Relaxed structures: Ga5AlN6

In Ga5AlN6, every N atom was replaced by P or As. Each began in the structure of Ga5AlN6, and the atoms and the lattice relaxed within its symmetry.

Ga5AlP6 (R3), relaxed in PBE:
{"group": "R3", "cell": {"a": 6.725, "c": 19.185}, "sites": [["Al", "3a", 0, 0, 0.8332], ["Ga", "3a", 0, 0, 0.1668], ["Ga", "3a", 0, 0, 0.5002], ["Ga", "9b", 0.0001, 0.6665, 0.6669], ["P", "3a", 0, 0, 0.2916], ["P", "3a", 0, 0, 0.6249], ["P", "3a", 0, 0, 0.9578], ["P", "9b", 0, 0.667, 0.7916]]}
